Computed properties of NbGeO4 (P-421m)

This crystal was modelled from GeO2 (P42/mnm) by making a 2 + 2 superlattice of Ge and Nb (001) planes.

Method
Structure relaxed by r2SCAN in the program VASP. Relaxed separately: vdW-DF3-opt1 (Quantum ESPRESSO).

Computing times, on virtual CPUs of a shared Intel Xeon server
Method | k-points | One run
r2SCAN (VASP) | 7×7×6 | not given
r2SCAN (GPAW) | 7×7×6 | 2.6 min on 8 CPUs
vdW-DF3-opt1 (Quantum ESPRESSO) | 7×7×6 | not given
sX-LDA (VASP) | 4×4×3 | not given
PBEsol+DMFT (w2dynamics) | 10×10×6 | not given
One run is the wall time to compute the 12-atom cell from scratch, at fixed geometry with those k-points, plus any analysis of its bands, orbitals and charges, which differs between methods. DMFT's k-points and times are for primitive cells, which can have fewer atoms, and one run covers its bands and all the iterations of its loop.

vdW-DF3-opt1 is a nonlocal van der Waals functional of the third generation, whose exchange and kernel were fitted together to molecular dimers. The density of states is a broadened average over interpolated bands, and can be 20% or more from the value at the Fermi level itself.

Structure
The crystal is tetragonal (P-421m). Its primitive cell in fractional coordinates:
a, b, c = 4.554, 4.554, 6.169 Å; α, β, γ = 90°, 90°, 90°
O 0.6908 0.6908 0.9813
O 0.6976 0.6976 0.507
O 0.3092 0.3092 0.9813
O 0.3024 0.3024 0.507
O 0.8092 0.1908 0.2687
O 0.8024 0.1976 0.743
O 0.1908 0.8092 0.2687
O 0.1976 0.8024 0.743
Nb 0 0 0.9999
Nb 0.5 0.5 0.2501
Ge 0 0 0.5122
Ge 0.5 0.5 0.7378

Properties
Formation energy (eV/atom): r2SCAN gives −2.274
Volume per atom (Å³): r2SCAN gives 10.66, vdW-DF3-opt1 gives 10.91
Density of states within 0.4 eV of E_F (states/eV per atom): r2SCAN gives 0.31, vdW-DF3-opt1 gives 0.27

It has no band gap in r2SCAN, and the states at the Fermi level are mainly Nb d. The hybrid HSE06 in the program VASP has no result, as it failed a test of convergence. Dynamical mean-field theory (PBEsol+DMFT in w2dynamics; U = 3.1 eV and J = 0.48 eV on Nb d; a static U of 8 eV on O p) describes the paramagnet at 600 K. Such results depend on U and J, and some true Mott insulators stay metals. The paramagnet is a metal whose quasiparticles are damped, so its mass enhancement is rough. It has a mass enhancement of 2.3 and no large unscreened d moment.